Relaxed structures: MoO3

A uniaxial stress strained MoO3 along [001]. Positive strain is tensile. The atoms and the rest of the lattice relaxed, so that the only stress is the imposed one.

MoO3 (Cmcm), unstable to distortion according to a learned potential, relaxed in rev-vdW-DF2 (VASP):
{"group": "Cmcm", "cell": {"a": 3.767, "b": 14.417, "c": 3.748}, "sites": [["Mo", "4c", 0, 0.1036, 0.25], ["O", "4c", 0, 0.0678, 0.75], ["O", "4c", 0, 0.22, 0.25], ["O", "4c", 0, 0.4165, 0.75]]}

MoO3 (Cmcm), -2.4% uniaxial strain along [001], relaxed in rev-vdW-DF2 (VASP):
{"group": "Cmcm", "cell": {"a": 3.777, "b": 14.782, "c": 3.658}, "sites": [["Mo", "4c", 0, 0.1046, 0.25], ["O", "4c", 0, 0.0654, 0.75], ["O", "4c", 0, 0.2183, 0.25], ["O", "4c", 0, 0.4142, 0.75]]}

MoO3 (Cmcm), -1.2% uniaxial strain along [001], relaxed in rev-vdW-DF2 (VASP):
{"group": "Cmcm", "cell": {"a": 3.772, "b": 14.589, "c": 3.703}, "sites": [["Mo", "4c", 0, 0.1041, 0.25], ["O", "4c", 0, 0.0666, 0.75], ["O", "4c", 0, 0.2192, 0.25], ["O", "4c", 0, 0.4154, 0.75]]}

MoO3 (Cmcm), +1.2% uniaxial strain along [001], relaxed in rev-vdW-DF2 (VASP):
{"group": "Cmcm", "cell": {"a": 3.763, "b": 14.262, "c": 3.793}, "sites": [["Mo", "4c", 0, 0.103, 0.75], ["O", "4c", 0, 0.069, 0.25], ["O", "4c", 0, 0.2208, 0.75], ["O", "4c", 0, 0.4175, 0.25]]}

MoO3 (Cmcm), +2.4% uniaxial strain along [001], relaxed in rev-vdW-DF2 (VASP):
{"group": "Cmcm", "cell": {"a": 3.76, "b": 14.121, "c": 3.838}, "sites": [["Mo", "4c", 0, 0.1025, 0.75], ["O", "4c", 0, 0.07, 0.25], ["O", "4c", 0, 0.2214, 0.75], ["O", "4c", 0, 0.4185, 0.25]]}

MoO3 (Cmcm), +2.4% uniaxial strain along [001], other dimensions held, relaxed in rev-vdW-DF2 (VASP):
{"group": "Cmcm", "cell": {"a": 3.768, "b": 14.417, "c": 3.838}, "sites": [["Mo", "4c", 0, 0.1008, 0.75], ["O", "4c", 0, 0.0687, 0.25], ["O", "4c", 0, 0.2172, 0.75], ["O", "4c", 0, 0.4195, 0.25]]}
